Relaxed structures: Y2Sb

In Y2Sb, one Sb atom in 10 was replaced by Si, Ge or Bi. All runs used one cell of 30 atoms, in which the atoms and the lattice relaxed.

Y2Sb (I4/mmm), relaxed in HSE06:
{"group": "I4/mmm", "cell": {"a": 4.449, "c": 16.976}, "sites": [["Sb", "4e", 0, 0, 0.3616], ["Y", "4c", 0, 0.5, 0], ["Y", "4e", 0, 0, 0.1774]]}

Si substituting for Sb in Y2Sb (I4/mmm), 1 in 10, relaxed in r2SCAN:
{"group": "I4", "cell": {"a": 9.928, "c": 16.914}, "sites": [["Sb", "2a", 0, 0, 0.7612], ["Sb", "8c", 0.096, 0.6986, 0.5392], ["Sb", "8c", 0.0999, 0.6996, 0.2615], ["Si", "2a", 0, 0, 0.0344], ["Y", "2a", 0, 0, 0.2151], ["Y", "2a", 0, 0, 0.5772], ["Y", "4b", 0, 0.5, 0.3996], ["Y", "8c", 0.0971, 0.7138, 0.0765], ["Y", "8c", 0.0972, 0.1963, 0.9033], ["Y", "8c", 0.1004, 0.6994, 0.7225], ["Y", "8c", 0.1023, 0.1991, 0.4002]]}

Si substituting for Sb in Y2Sb (I4/mmm), 1 in 10, relaxed in PBEsol:
{"group": "I4", "cell": {"a": 9.766, "c": 16.736}, "sites": [["Sb", "2a", 0, 0, 0.7624], ["Sb", "8c", 0.0956, 0.6987, 0.5393], ["Sb", "8c", 0.1001, 0.7003, 0.2613], ["Si", "2a", 0, 0, 0.034], ["Y", "2a", 0, 0, 0.2143], ["Y", "2a", 0, 0, 0.5783], ["Y", "4b", 0, 0.5, 0.3991], ["Y", "8c", 0.0976, 0.7127, 0.0767], ["Y", "8c", 0.0982, 0.1981, 0.9036], ["Y", "8c", 0.0998, 0.6993, 0.7222], ["Y", "8c", 0.1015, 0.1994, 0.4001]]}

Si substituting for Sb in Y2Sb (I4/mmm), 1 in 10, relaxed in HSE06:
{"group": "I4", "cell": {"a": 9.94, "c": 16.852}, "sites": [["Sb", "2a", 0, 0, 0.7606], ["Sb", "8c", 0.096, 0.6983, 0.5385], ["Sb", "8c", 0.0996, 0.6994, 0.2623], ["Si", "2a", 0, 0, 0.0347], ["Y", "2a", 0, 0, 0.2162], ["Y", "2a", 0, 0, 0.5763], ["Y", "4b", 0, 0.5, 0.3995], ["Y", "8c", 0.0957, 0.1942, 0.9031], ["Y", "8c", 0.0968, 0.7144, 0.0766], ["Y", "8c", 0.1005, 0.6993, 0.7226], ["Y", "8c", 0.1032, 0.1991, 0.4003]]}

Ge substituting for Sb in Y2Sb (I4/mmm), 1 in 10, relaxed in r2SCAN:
{"group": "I4", "cell": {"a": 9.928, "c": 16.931}, "sites": [["Ge", "2a", 0, 0, 0.0345], ["Sb", "2a", 0, 0, 0.7622], ["Sb", "8c", 0.0967, 0.6992, 0.5394], ["Sb", "8c", 0.1, 0.7001, 0.2611], ["Y", "2a", 0, 0, 0.2155], ["Y", "2a", 0, 0, 0.5779], ["Y", "4b", 0, 0.5, 0.3996], ["Y", "8c", 0.0977, 0.7112, 0.0766], ["Y", "8c", 0.0989, 0.1986, 0.9028], ["Y", "8c", 0.1003, 0.6993, 0.7226], ["Y", "8c", 0.1014, 0.1994, 0.4001]]}

Ge substituting for Sb in Y2Sb (I4/mmm), 1 in 10, relaxed in PBEsol:
{"group": "I4", "cell": {"a": 9.769, "c": 16.749}, "sites": [["Ge", "2a", 0, 0, 0.0347], ["Sb", "2a", 0, 0, 0.7626], ["Sb", "8c", 0.0964, 0.699, 0.5393], ["Sb", "8c", 0.1002, 0.7005, 0.2612], ["Y", "2a", 0, 0, 0.2151], ["Y", "2a", 0, 0, 0.5786], ["Y", "4b", 0, 0.5, 0.3992], ["Y", "8c", 0.0981, 0.7104, 0.0769], ["Y", "8c", 0.0991, 0.1991, 0.9029], ["Y", "8c", 0.0998, 0.6993, 0.7222], ["Y", "8c", 0.101, 0.1995, 0.4001]]}

Ge substituting for Sb in Y2Sb (I4/mmm), 1 in 10, relaxed in HSE06:
{"group": "I4", "cell": {"a": 9.946, "c": 16.862}, "sites": [["Ge", "2a", 0, 0, 0.2327], ["Sb", "2a", 0, 0, 0.9636], ["Sb", "8c", 0.0969, 0.6998, 0.7391], ["Sb", "8c", 0.1, 0.7005, 0.4615], ["Y", "2a", 0, 0, 0.4155], ["Y", "2a", 0, 0, 0.7782], ["Y", "4b", 0, 0.5, 0.0996], ["Y", "8c", 0.0979, 0.7102, 0.2762], ["Y", "8c", 0.1003, 0.1998, 0.1029], ["Y", "8c", 0.1004, 0.6989, 0.923], ["Y", "8c", 0.1009, 0.1999, 0.6001]]}

Bi substituting for Sb in Y2Sb (I4/mmm), 1 in 10, relaxed in r2SCAN:
{"group": "I4", "cell": {"a": 9.958, "c": 17.051}, "sites": [["Bi", "2a", 0, 0, 0.0393], ["Sb", "2a", 0, 0, 0.7623], ["Sb", "8c", 0.1001, 0.7004, 0.2609], ["Sb", "8c", 0.1016, 0.701, 0.5388], ["Y", "2a", 0, 0, 0.2243], ["Y", "2a", 0, 0, 0.5784], ["Y", "4b", 0, 0.5, 0.4002], ["Y", "8c", 0.0984, 0.2005, 0.3999], ["Y", "8c", 0.0999, 0.7, 0.7224], ["Y", "8c", 0.1008, 0.6952, 0.0779], ["Y", "8c", 0.1021, 0.2026, 0.8989]]}

Bi substituting for Sb in Y2Sb (I4/mmm), 1 in 10, relaxed in PBEsol:
{"group": "I4", "cell": {"a": 9.795, "c": 16.87}, "sites": [["Bi", "2a", 0, 0, 0.0399], ["Sb", "2a", 0, 0, 0.7615], ["Sb", "8c", 0.1, 0.7, 0.2613], ["Sb", "8c", 0.1017, 0.7008, 0.5384], ["Y", "2a", 0, 0, 0.2243], ["Y", "2a", 0, 0, 0.5784], ["Y", "4b", 0, 0.5, 0.4003], ["Y", "8c", 0.099, 0.2004, 0.3999], ["Y", "8c", 0.1, 0.7001, 0.7218], ["Y", "8c", 0.1007, 0.6953, 0.0785], ["Y", "8c", 0.1013, 0.2012, 0.8988]]}

Bi substituting for Sb in Y2Sb (I4/mmm), 1 in 10, relaxed in HSE06:
{"group": "I4", "cell": {"a": 9.966, "c": 16.986}, "sites": [["Bi", "2a", 0, 0, 0.0361], ["Sb", "2a", 0, 0, 0.7655], ["Sb", "8c", 0.1002, 0.7016, 0.2606], ["Sb", "8c", 0.1016, 0.7021, 0.5391], ["Y", "2a", 0, 0, 0.2227], ["Y", "2a", 0, 0, 0.5799], ["Y", "4b", 0, 0.5, 0.4002], ["Y", "8c", 0.0968, 0.201, 0.3999], ["Y", "8c", 0.1, 0.6993, 0.7231], ["Y", "8c", 0.101, 0.6946, 0.0772], ["Y", "8c", 0.1049, 0.2069, 0.8989]]}
